Relaxed structures: HfZr2TiO8

In HfZr2TiO8, one O atom in 16 (site 6 of 8) was replaced by N or Cl. All runs used one cell of 24 atoms, in which the atoms and the lattice relaxed.

N substituting for O (site 6 of 8) in HfZr2TiO8 (Pm), 1 in 16, spin-polarized, relaxed in PBEsol (VASP):
24
Lattice="-0.0117 -3.9425 6.3404 0.0117 -3.9425 -6.3404 9.5525 3.9425 -0.0278" pbc="T T T"
O 2.396 -3.943 -4.751
Zr 1.169 -3.943 -3.234
O 0.611 -1.96 -3.239
Ti 8.212 -1.983 -3.202
O 8.621 0 -3.207
O 7.266 -1.971 -1.673
N 2.324 -3.943 -1.555
O 5.682 -3.943 -0.072
O 5.671 0 -0.126
Hf 6.209 -1.965 -0.032
Zr 3.502 0 -0.005
Hf 6.209 1.965 -0.032
O 4.128 -5.924 0.093
Zr 3.525 -3.943 0.075
O 4.128 -1.961 0.093
O 2.322 -3.943 1.591
O 7.229 -1.945 1.619
O 7.229 1.945 1.619
O 0.599 -1.982 3.101
Ti 8.201 -1.959 3.139
Zr 1.183 -3.943 3.187
O 8.617 0 3.176
O 7.254 -1.971 4.668
O 2.331 -3.943 4.775

Cl substituting for O (site 6 of 8) in HfZr2TiO8 (Pm), 1 in 16, spin-polarized, relaxed in PBEsol (VASP):
24
Lattice="0.1489 -3.9621 6.326 -0.1489 -3.9621 -6.326 9.3481 3.9621 0.2157" pbc="T T T"
O 2.49 -3.962 -4.366
O 8.437 0 -3.374
Ti 8.006 -2.042 -3.264
Zr 0.991 -3.962 -3.097
O 0.634 -1.965 -3.13
O 6.966 -1.987 -1.767
O 1.902 0 -1.092
Cl 1.223 -3.962 -0.574
Hf 6.089 -1.958 -0.053
Hf 6.089 1.958 -0.053
O 3.95 -5.911 -0.024
O 3.95 -2.014 -0.024
O 5.503 0 0.001
O 5.598 -3.962 0.222
Zr 3.386 0 0.173
Zr 3.553 -3.962 0.454
O 7.276 -1.874 1.463
O 7.276 1.874 1.463
O 2.902 -3.962 2.239
Ti 8.155 -1.92 3.062
O 8.609 0 3.144
O 0.783 -1.997 3.196
Zr 1.295 -3.962 3.432
O 7.115 -1.975 4.559
